Relaxed structures: Sc2Ge

In Sc2Ge, one Ge atom in 8 was replaced by Sn or Bi. All runs used one cell of 24 atoms, in which the atoms and the lattice relaxed.

Sc2Ge (P4/nmm), relaxed in SOGGA (VASP):
{"group": "P4/nmm", "origin": 2, "cell": {"a": 4.015, "c": 7.414}, "sites": [["Ge", "2c", 0.25, 0.25, 0.7269], ["Sc", "2a", 0.25, 0.75, 0], ["Sc", "2c", 0.25, 0.25, 0.3534]]}

Sc2Ge (P4/nmm), relaxed in r2SCAN+SOC (our DFT code):
{"group": "P4/nmm", "origin": 2, "cell": {"a": 4.073, "c": 7.46}, "sites": [["Ge", "2c", 0.25, 0.25, 0.7264], ["Sc", "2a", 0.25, 0.75, 0], ["Sc", "2c", 0.25, 0.25, 0.3516]]}

Sc2Ge (P4/nmm), relaxed in HSE06 (our DFT code):
{"group": "P4/nmm", "origin": 2, "cell": {"a": 4.076, "c": 7.464}, "sites": [["Ge", "2c", 0.25, 0.25, 0.7252], ["Sc", "2a", 0.25, 0.75, 0], ["Sc", "2c", 0.25, 0.25, 0.3495]]}

Sn substituting for Ge in Sc2Ge (P4/nmm), 1 in 8, relaxed in r2SCAN (our DFT code):
{"group": "I4mm", "cell": {"a": 8.197, "c": 15.021}, "sites": [["Ge", "2a", 0, 0, 0.8634], ["Ge", "4b", 0, 0.5, 0.3636], ["Ge", "8c", 0.25, 0.25, 0.6366], ["Sc", "2a", 0, 0, 0.1698], ["Sc", "2a", 0, 0, 0.6749], ["Sc", "4b", 0, 0.5, 0.1764], ["Sc", "8c", 0.2434, 0.2434, 0.824], ["Sc", "8d", 0, 0.2498, 0.0004], ["Sc", "8d", 0, 0.2535, 0.502], ["Sn", "2a", 0, 0, 0.36]]}

Sn substituting for Ge in Sc2Ge (P4/nmm), 1 in 8, relaxed in PBEsol (our DFT code):
{"group": "I4mm", "cell": {"a": 8.091, "c": 14.938}, "sites": [["Ge", "2a", 0, 0, 0.8635], ["Ge", "4b", 0, 0.5, 0.3636], ["Ge", "8c", 0.2499, 0.2499, 0.1366], ["Sc", "2a", 0, 0, 0.17], ["Sc", "2a", 0, 0, 0.6755], ["Sc", "4b", 0, 0.5, 0.1769], ["Sc", "8c", 0.2429, 0.2429, 0.8233], ["Sc", "8d", 0, 0.2497, 0.0004], ["Sc", "8d", 0, 0.2534, 0.5023], ["Sn", "2a", 0, 0, 0.3598]]}

Sn substituting for Ge in Sc2Ge (P4/nmm), 1 in 8, relaxed in SOGGA (VASP):
{"group": "I4mm", "cell": {"a": 8.077, "c": 14.928}, "sites": [["Ge", "2a", 0, 0, 0.8638], ["Ge", "4b", 0, 0.5, 0.3638], ["Ge", "8c", 0.2499, 0.2499, 0.1364], ["Sc", "2a", 0, 0, 0.1702], ["Sc", "2a", 0, 0, 0.6758], ["Sc", "4b", 0, 0.5, 0.1772], ["Sc", "8c", 0.2429, 0.2429, 0.823], ["Sc", "8d", 0, 0.2498, 0.0004], ["Sc", "8d", 0, 0.2533, 0.5023], ["Sn", "2a", 0, 0, 0.3598]]}

Sn substituting for Ge in Sc2Ge (P4/nmm), 1 in 8, relaxed in r2SCAN+SOC (our DFT code):
{"group": "I4mm", "cell": {"a": 8.195, "c": 15.019}, "sites": [["Ge", "2a", 0, 0, 0.8634], ["Ge", "4b", 0, 0.5, 0.3636], ["Ge", "8c", 0.25, 0.25, 0.6366], ["Sc", "2a", 0, 0, 0.1699], ["Sc", "2a", 0, 0, 0.6748], ["Sc", "4b", 0, 0.5, 0.1763], ["Sc", "8c", 0.2434, 0.2434, 0.824], ["Sc", "8d", 0, 0.2498, 0.0004], ["Sc", "8d", 0, 0.2535, 0.502], ["Sn", "2a", 0, 0, 0.36]]}

Sn substituting for Ge in Sc2Ge (P4/nmm), 1 in 8, relaxed in HSE06 (our DFT code):
{"group": "I4mm", "cell": {"a": 8.201, "c": 15.024}, "sites": [["Ge", "2a", 0, 0, 0.8629], ["Ge", "4b", 0, 0.5, 0.3631], ["Ge", "8c", 0.25, 0.25, 0.6372], ["Sc", "2a", 0, 0, 0.1691], ["Sc", "2a", 0, 0, 0.6737], ["Sc", "4b", 0, 0.5, 0.1753], ["Sc", "8c", 0.2438, 0.2438, 0.8252], ["Sc", "8d", 0, 0.25, 0.0003], ["Sc", "8d", 0, 0.2529, 0.5019], ["Sn", "2a", 0, 0, 0.3593]]}

Bi substituting for Ge in Sc2Ge (P4/nmm), 1 in 8, relaxed in r2SCAN (our DFT code):
{"group": "I4mm", "cell": {"a": 8.195, "c": 15.072}, "sites": [["Bi", "2a", 0, 0, 0.3578], ["Ge", "2a", 0, 0, 0.8631], ["Ge", "4b", 0, 0.5, 0.3631], ["Ge", "8c", 0.2492, 0.2492, 0.1373], ["Sc", "2a", 0, 0, 0.1665], ["Sc", "2a", 0, 0, 0.6736], ["Sc", "4b", 0, 0.5, 0.1762], ["Sc", "8c", 0.2396, 0.2396, 0.8239], ["Sc", "8d", 0, 0.25, 0.0001], ["Sc", "8d", 0, 0.2549, 0.5038]]}

Bi substituting for Ge in Sc2Ge (P4/nmm), 1 in 8, relaxed in PBEsol (our DFT code):
{"group": "I4mm", "cell": {"a": 8.106, "c": 14.954}, "sites": [["Bi", "2a", 0, 0, 0.3582], ["Ge", "2a", 0, 0, 0.8637], ["Ge", "4b", 0, 0.5, 0.3635], ["Ge", "8c", 0.2488, 0.2488, 0.1369], ["Sc", "2a", 0, 0, 0.1668], ["Sc", "2a", 0, 0, 0.6745], ["Sc", "4b", 0, 0.5, 0.177], ["Sc", "8c", 0.2396, 0.2396, 0.823], ["Sc", "8d", 0, 0.25, 0.9998], ["Sc", "8d", 0, 0.2548, 0.5042]]}

Bi substituting for Ge in Sc2Ge (P4/nmm), 1 in 8, relaxed in SOGGA (VASP):
{"group": "I4mm", "cell": {"a": 8.094, "c": 14.941}, "sites": [["Bi", "2a", 0, 0, 0.3583], ["Ge", "2a", 0, 0, 0.864], ["Ge", "4b", 0, 0.5, 0.3638], ["Ge", "8c", 0.2487, 0.2487, 0.1367], ["Sc", "2a", 0, 0, 0.1671], ["Sc", "2a", 0, 0, 0.6749], ["Sc", "4b", 0, 0.5, 0.1773], ["Sc", "8c", 0.2396, 0.2396, 0.8227], ["Sc", "8d", 0, 0.25, 0.9998], ["Sc", "8d", 0, 0.2547, 0.5042]]}

Bi substituting for Ge in Sc2Ge (P4/nmm), 1 in 8, relaxed in r2SCAN+SOC (our DFT code):
{"group": "I4mm", "cell": {"a": 8.192, "c": 15.069}, "sites": [["Bi", "2a", 0, 0, 0.3577], ["Ge", "2a", 0, 0, 0.8631], ["Ge", "4b", 0, 0.5, 0.363], ["Ge", "8c", 0.2492, 0.2492, 0.1374], ["Sc", "2a", 0, 0, 0.1666], ["Sc", "2a", 0, 0, 0.6736], ["Sc", "4b", 0, 0.5, 0.1762], ["Sc", "8c", 0.2397, 0.2397, 0.824], ["Sc", "8d", 0, 0.25, 0.0001], ["Sc", "8d", 0, 0.2548, 0.5037]]}

Bi substituting for Ge in Sc2Ge (P4/nmm), 1 in 8, relaxed in HSE06 (our DFT code):
{"group": "I4mm", "cell": {"a": 8.196, "c": 15.087}, "sites": [["Bi", "2a", 0, 0, 0.3569], ["Ge", "2a", 0, 0, 0.8627], ["Ge", "4b", 0, 0.5, 0.3625], ["Ge", "8c", 0.2494, 0.2494, 0.1381], ["Sc", "2a", 0, 0, 0.1658], ["Sc", "2a", 0, 0, 0.6726], ["Sc", "4b", 0, 0.5, 0.1752], ["Sc", "8c", 0.2399, 0.2399, 0.8251], ["Sc", "8d", 0, 0.2502, 0.0001], ["Sc", "8d", 0, 0.2545, 0.5034]]}
